Relaxed structures: In2Ge2O7

Biaxial strain was applied to In2Ge2O7 in the (111) plane. Positive strain is tensile. The atoms and the rest of the lattice relaxed, so that the only stress is the imposed one.

In2Ge2O7 (Fd-3m), -1.5% biaxial strain in the (111) plane, relaxed in HSE06 (VASP):
{"group": "R-3m", "cell": {"a": 6.773, "c": 17.144}, "sites": [["Ge", "3b", 0, 0, 0.5], ["Ge", "9e", 0, 0.5, 0], ["In", "3a", 0, 0, 0], ["In", "9d", 0, 0.5, 0.5], ["O", "6c", 0, 0, 0.1233], ["O", "18h", 0.0591, 0.5296, 0.1097], ["O", "18h", 0.0617, 0.5308, 0.3582]]}

In2Ge2O7 (Fd-3m), -1.5% biaxial strain in the (111) plane, relaxed in PBEsol (VASP):
{"group": "R-3m", "cell": {"a": 6.803, "c": 17.209}, "sites": [["Ge", "3b", 0, 0, 0.5], ["Ge", "9e", 0, 0.5, 0], ["In", "3a", 0, 0, 0], ["In", "9d", 0, 0.5, 0.5], ["O", "6c", 0, 0, 0.1233], ["O", "18h", 0.0583, 0.5292, 0.1099], ["O", "18h", 0.0604, 0.5302, 0.3588]]}

In2Ge2O7 (Fd-3m), -1.5% biaxial strain in the (111) plane, relaxed in r2SCAN (VASP):
{"group": "R-3m", "cell": {"a": 6.793, "c": 17.187}, "sites": [["Ge", "3b", 0, 0, 0.5], ["Ge", "9e", 0, 0.5, 0], ["In", "3a", 0, 0, 0], ["In", "9d", 0, 0.5, 0.5], ["O", "6c", 0, 0, 0.1233], ["O", "18h", 0.0594, 0.5297, 0.1096], ["O", "18h", 0.0615, 0.5308, 0.3585]]}

In2Ge2O7 (Fd-3m), -0.75% biaxial strain in the (111) plane, relaxed in HSE06 (VASP):
{"group": "R-3m", "cell": {"a": 6.824, "c": 16.988}, "sites": [["Ge", "3b", 0, 0, 0.5], ["Ge", "9e", 0, 0.5, 0], ["In", "3a", 0, 0, 0], ["In", "9d", 0, 0.5, 0.5], ["O", "6c", 0, 0, 0.1242], ["O", "18h", 0.0605, 0.5303, 0.1096], ["O", "18h", 0.0618, 0.5309, 0.3589]]}

In2Ge2O7 (Fd-3m), -0.75% biaxial strain in the (111) plane, relaxed in PBEsol (VASP):
{"group": "R-3m", "cell": {"a": 6.854, "c": 17.056}, "sites": [["Ge", "3b", 0, 0, 0.5], ["Ge", "9e", 0, 0.5, 0], ["In", "3a", 0, 0, 0], ["In", "9d", 0, 0.5, 0.5], ["O", "6c", 0, 0, 0.1242], ["O", "18h", 0.0595, 0.5297, 0.1099], ["O", "18h", 0.0605, 0.5303, 0.3593]]}

In2Ge2O7 (Fd-3m), -0.75% biaxial strain in the (111) plane, relaxed in r2SCAN (VASP):
{"group": "R-3m", "cell": {"a": 6.845, "c": 17.038}, "sites": [["Ge", "3b", 0, 0, 0.5], ["Ge", "9e", 0, 0.5, 0], ["In", "3a", 0, 0, 0], ["In", "9d", 0, 0.5, 0.5], ["O", "6c", 0, 0, 0.1242], ["O", "18h", 0.0606, 0.5303, 0.1096], ["O", "18h", 0.0617, 0.5308, 0.359]]}

In2Ge2O7 (Fd-3m), +0.75% biaxial strain in the (111) plane, relaxed in HSE06 (VASP):
{"group": "R-3m", "cell": {"a": 6.928, "c": 16.706}, "sites": [["Ge", "3b", 0, 0, 0.5], ["Ge", "9e", 0, 0.5, 0], ["In", "3a", 0, 0, 0], ["In", "9d", 0, 0.5, 0.5], ["O", "6c", 0, 0, 0.1257], ["O", "18h", 0.062, 0.531, 0.3602], ["O", "18h", 0.0632, 0.5316, 0.1095]]}

In2Ge2O7 (Fd-3m), +0.75% biaxial strain in the (111) plane, relaxed in PBEsol (VASP):
{"group": "R-3m", "cell": {"a": 6.958, "c": 16.779}, "sites": [["Ge", "3b", 0, 0, 0.5], ["Ge", "9e", 0, 0.5, 0], ["In", "3a", 0, 0, 0], ["In", "9d", 0, 0.5, 0.5], ["O", "6c", 0, 0, 0.1258], ["O", "18h", 0.0608, 0.5304, 0.3604], ["O", "18h", 0.0618, 0.5309, 0.1098]]}

In2Ge2O7 (Fd-3m), +0.75% biaxial strain in the (111) plane, relaxed in r2SCAN (VASP):
{"group": "R-3m", "cell": {"a": 6.948, "c": 16.766}, "sites": [["Ge", "3b", 0, 0, 0.5], ["Ge", "9e", 0, 0.5, 0], ["In", "3a", 0, 0, 0], ["In", "9d", 0, 0.5, 0.5], ["O", "6c", 0, 0, 0.1257], ["O", "18h", 0.0619, 0.531, 0.3601], ["O", "18h", 0.0629, 0.5315, 0.1095]]}

In2Ge2O7 (Fd-3m), +1.5% biaxial strain in the (111) plane, relaxed in HSE06 (VASP):
{"group": "R-3m", "cell": {"a": 6.979, "c": 16.58}, "sites": [["Ge", "3b", 0, 0, 0.5], ["Ge", "9e", 0, 0.5, 0], ["In", "3a", 0, 0, 0], ["In", "9d", 0, 0.5, 0.5], ["O", "6c", 0, 0, 0.1264], ["O", "18h", 0.0621, 0.5311, 0.3608], ["O", "18h", 0.0645, 0.5322, 0.1094]]}

In2Ge2O7 (Fd-3m), +1.5% biaxial strain in the (111) plane, relaxed in PBEsol (VASP):
{"group": "R-3m", "cell": {"a": 7.01, "c": 16.655}, "sites": [["Ge", "3b", 0, 0, 0.5], ["Ge", "9e", 0, 0.5, 0], ["In", "3a", 0, 0, 0], ["In", "9d", 0, 0.5, 0.5], ["O", "6c", 0, 0, 0.1265], ["O", "18h", 0.061, 0.5305, 0.3609], ["O", "18h", 0.0629, 0.5315, 0.1098]]}

In2Ge2O7 (Fd-3m), +1.5% biaxial strain in the (111) plane, relaxed in r2SCAN (VASP):
{"group": "R-3m", "cell": {"a": 7.0, "c": 16.643}, "sites": [["Ge", "3b", 0, 0, 0.5], ["Ge", "9e", 0, 0.5, 0], ["In", "3a", 0, 0, 0], ["In", "9d", 0, 0.5, 0.5], ["O", "6c", 0, 0, 0.1264], ["O", "18h", 0.0621, 0.531, 0.3606], ["O", "18h", 0.0641, 0.532, 0.1095]]}

In2Ge2O7 (Fd-3m), +1.5% biaxial strain in the (111) plane, other dimensions held, relaxed in HSE06 (VASP):
{"group": "R-3m", "cell": {"a": 6.979, "c": 16.843}, "sites": [["Ge", "3b", 0, 0, 0.5], ["Ge", "9e", 0, 0.5, 0], ["In", "3a", 0, 0, 0], ["In", "9d", 0, 0.5, 0.5], ["O", "6c", 0, 0, 0.1257], ["O", "18h", 0.0623, 0.5312, 0.3602], ["O", "18h", 0.0637, 0.5319, 0.1093]]}

In2Ge2O7 (Fd-3m), +1.5% biaxial strain in the (111) plane, other dimensions held, relaxed in PBEsol (VASP):
{"group": "R-3m", "cell": {"a": 7.01, "c": 16.917}, "sites": [["Ge", "3b", 0, 0, 0.5], ["Ge", "9e", 0, 0.5, 0], ["In", "3a", 0, 0, 0], ["In", "9d", 0, 0.5, 0.5], ["O", "6c", 0, 0, 0.1257], ["O", "18h", 0.0611, 0.5306, 0.3604], ["O", "18h", 0.0623, 0.5311, 0.1097]]}

In2Ge2O7 (Fd-3m), +1.5% biaxial strain in the (111) plane, other dimensions held, relaxed in r2SCAN (VASP):
{"group": "R-3m", "cell": {"a": 7.0, "c": 16.893}, "sites": [["Ge", "3b", 0, 0, 0.5], ["Ge", "9e", 0, 0.5, 0], ["In", "3a", 0, 0, 0], ["In", "9d", 0, 0.5, 0.5], ["O", "6c", 0, 0, 0.1257], ["O", "18h", 0.0622, 0.5311, 0.3601], ["O", "18h", 0.0634, 0.5317, 0.1094]]}
